Computed properties of Ti3Mo3Al2C4 (P3m1)

The starting structure is that of Ti3AlC2 (P6_3/mmc), with 1/2 of the Ti replaced by Mo in one ordered arrangement.

How was it computed?
The geometry is from PBE (VASP, 520 eV cutoff) under symmetry constraints. Values from the machine-learned potential PET-OMat-S follow a separate relaxation.

Computing times, on virtual CPUs of a shared server
Method | k-points | One run
PBE (VASP) | 12×12×2 | 3.4 min on 2 CPUs
PET-OMat-S | n/a | under 1 s on 1 CPU
One run is the wall time to compute the 12-atom cell from scratch, at fixed geometry with those k-points, plus any analysis of its bands, orbitals and charges, which differs between methods.

The density of states is a broadened average over interpolated bands, and can be 20% or more from the value at the Fermi level itself. The formation energy's elemental references include diamond-cubic C.

Where are the atoms?
Trigonal, P3m1 (No. 156), with a = 3.039 Å, c = 18.694 Å
C 1b (1/3, 2/3, 0.5686), 1c (2/3, 1/3, 0.0713), 1b (1/3, 2/3, 0.9305), 1c (2/3, 1/3, 0.4313)
Al 1a (0, 0, 0.2531), 1a (0, 0, 0.7489)
Ti 1c (2/3, 1/3, 0.6278), 1b (1/3, 2/3, 0.1311), 1a (0, 0, 0.4981)
Mo 1b (1/3, 2/3, 0.3692), 1c (2/3, 1/3, 0.8664), 1a (0, 0, 0.0037)

What does the calculation predict?
Property | Method and value
Formation energy (eV/atom) | PBE gives −0.511, PET-OMat-S gives −0.508
Volume per atom (Å³) | PBE gives 12.46, PET-OMat-S gives 12.52
Bulk modulus (GPa) | PET-OMat-S gives 179
Density of states within 0.4 eV of E_F (states/eV per atom) | PBE gives 0.44

It has no band gap in PBE, and the states at the Fermi level are mainly Mo d and Ti d.

What is known of its stability?
At 0 K, PET-OMat-S finds it unstable, with imaginary vibration in a supercell of 48 atoms (down to 74i cm⁻¹).